Relaxed structures: IrCu

In IrCu, every Ir atom was replaced by Co, Ni, Ru or Rh. Each began in the structure of IrCu, and the atoms and the lattice relaxed within its symmetry.

IrCu (Pm-3m), spin-polarized, unstable to distortion according to a learned potential, relaxed in optB86b-vdW (VASP):
{"group": "Pm-3m", "cell": {"a": 2.963}, "sites": [["Cu", "1b", 0.5, 0.5, 0.5], ["Ir", "1a", 0, 0, 0]]}

IrCu (Pm-3m), spin-polarized, unstable to distortion according to a learned potential, relaxed in MS-B86bl (VASP):
{"group": "Pm-3m", "cell": {"a": 2.938}, "sites": [["Cu", "1b", 0.5, 0.5, 0.5], ["Ir", "1a", 0, 0, 0]]}

IrCu (Pm-3m), spin-polarized, unstable to distortion according to a learned potential, relaxed in optB88-vdW (SIESTA):
{"group": "Pm-3m", "cell": {"a": 2.989}, "sites": [["Cu", "1b", 0.5, 0.5, 0.5], ["Ir", "1a", 0, 0, 0]]}

CoCu (Pm-3m), spin-polarized, unstable to distortion according to a learned potential, relaxed in r2SCAN (our DFT code):
{"group": "Pm-3m", "cell": {"a": 2.813}, "sites": [["Co", "1a", 0, 0, 0], ["Cu", "1b", 0.5, 0.5, 0.5]]}

CoCu (Pm-3m), spin-polarized, unstable to distortion according to a learned potential, relaxed in optB86b-vdW (VASP):
{"group": "Pm-3m", "cell": {"a": 2.811}, "sites": [["Co", "1a", 0, 0, 0], ["Cu", "1b", 0.5, 0.5, 0.5]]}

CoCu (Pm-3m), spin-polarized, unstable to distortion according to a learned potential, relaxed in MS-B86bl (VASP):
{"group": "Pm-3m", "cell": {"a": 2.811}, "sites": [["Co", "1a", 0, 0, 0], ["Cu", "1b", 0.5, 0.5, 0.5]]}

CoCu (Pm-3m), spin-polarized, unstable to distortion according to a learned potential, relaxed in optB88-vdW (SIESTA):
{"group": "Pm-3m", "cell": {"a": 2.834}, "sites": [["Co", "1a", 0, 0, 0], ["Cu", "1b", 0.5, 0.5, 0.5]]}

NiCu (Pm-3m), spin-polarized, relaxed in optB86b-vdW (VASP):
{"group": "Pm-3m", "cell": {"a": 2.812}, "sites": [["Cu", "1b", 0.5, 0.5, 0.5], ["Ni", "1a", 0, 0, 0]]}

NiCu (Pm-3m), spin-polarized, relaxed in MS-B86bl (VASP):
{"group": "Pm-3m", "cell": {"a": 2.798}, "sites": [["Cu", "1b", 0.5, 0.5, 0.5], ["Ni", "1a", 0, 0, 0]]}

NiCu (Pm-3m), spin-polarized, relaxed in optB88-vdW (SIESTA):
{"group": "Pm-3m", "cell": {"a": 2.832}, "sites": [["Cu", "1b", 0.5, 0.5, 0.5], ["Ni", "1a", 0, 0, 0]]}

RuCu (Pm-3m), unstable to distortion according to a learned potential, relaxed in r2SCAN (our DFT code):
{"group": "Pm-3m", "cell": {"a": 2.926}, "sites": [["Cu", "1b", 0.5, 0.5, 0.5], ["Ru", "1a", 0, 0, 0]]}

RuCu (Pm-3m), unstable to distortion according to a learned potential, relaxed in optB86b-vdW (VASP):
{"group": "Pm-3m", "cell": {"a": 2.934}, "sites": [["Cu", "1b", 0.5, 0.5, 0.5], ["Ru", "1a", 0, 0, 0]]}

RuCu (Pm-3m), unstable to distortion according to a learned potential, relaxed in MS-B86bl (VASP):
{"group": "Pm-3m", "cell": {"a": 2.923}, "sites": [["Cu", "1b", 0.5, 0.5, 0.5], ["Ru", "1a", 0, 0, 0]]}

RuCu (Pm-3m), unstable to distortion according to a learned potential, relaxed in optB88-vdW (SIESTA):
{"group": "Pm-3m", "cell": {"a": 2.958}, "sites": [["Cu", "1b", 0.5, 0.5, 0.5], ["Ru", "1a", 0, 0, 0]]}

RhCu (Pm-3m), spin-polarized, unstable to distortion according to a learned potential, relaxed in r2SCAN (our DFT code):
{"group": "Pm-3m", "cell": {"a": 2.947}, "sites": [["Cu", "1b", 0.5, 0.5, 0.5], ["Rh", "1a", 0, 0, 0]]}

RhCu (Pm-3m), spin-polarized, unstable to distortion according to a learned potential, relaxed in optB86b-vdW (VASP):
{"group": "Pm-3m", "cell": {"a": 2.953}, "sites": [["Cu", "1b", 0.5, 0.5, 0.5], ["Rh", "1a", 0, 0, 0]]}

RhCu (Pm-3m), spin-polarized, unstable to distortion according to a learned potential, relaxed in MS-B86bl (VASP):
{"group": "Pm-3m", "cell": {"a": 2.942}, "sites": [["Cu", "1b", 0.5, 0.5, 0.5], ["Rh", "1a", 0, 0, 0]]}

RhCu (Pm-3m), spin-polarized, unstable to distortion according to a learned potential, relaxed in optB88-vdW (SIESTA):
{"group": "Pm-3m", "cell": {"a": 2.981}, "sites": [["Cu", "1b", 0.5, 0.5, 0.5], ["Rh", "1a", 0, 0, 0]]}

NiCu (Pm-3m), held on the lattice of IrCu, spin-polarized, relaxed in r2SCAN (our DFT code):
{"group": "Pm-3m", "cell": {"a": 2.953}, "sites": [["Cu", "1b", 0.5, 0.5, 0.5], ["Ni", "1a", 0, 0, 0]]}

NiCu (Pm-3m), held on the lattice of IrCu, spin-polarized, relaxed in PBEsol (our DFT code):
{"group": "Pm-3m", "cell": {"a": 2.939}, "sites": [["Cu", "1b", 0.5, 0.5, 0.5], ["Ni", "1a", 0, 0, 0]]}

NiCu (Pm-3m), held on the lattice of IrCu, spin-polarized, relaxed in optB86b-vdW (VASP):
{"group": "Pm-3m", "cell": {"a": 2.964}, "sites": [["Cu", "1b", 0.5, 0.5, 0.5], ["Ni", "1a", 0, 0, 0]]}

NiCu (Pm-3m), held on the lattice of IrCu, spin-polarized, relaxed in MS-B86bl (VASP):
{"group": "Pm-3m", "cell": {"a": 2.938}, "sites": [["Cu", "1b", 0.5, 0.5, 0.5], ["Ni", "1a", 0, 0, 0]]}

NiCu (Pm-3m), held on the lattice of IrCu, spin-polarized, relaxed in optB88-vdW (SIESTA):
{"group": "Pm-3m", "cell": {"a": 2.989}, "sites": [["Cu", "1b", 0.5, 0.5, 0.5], ["Ni", "1a", 0, 0, 0]]}
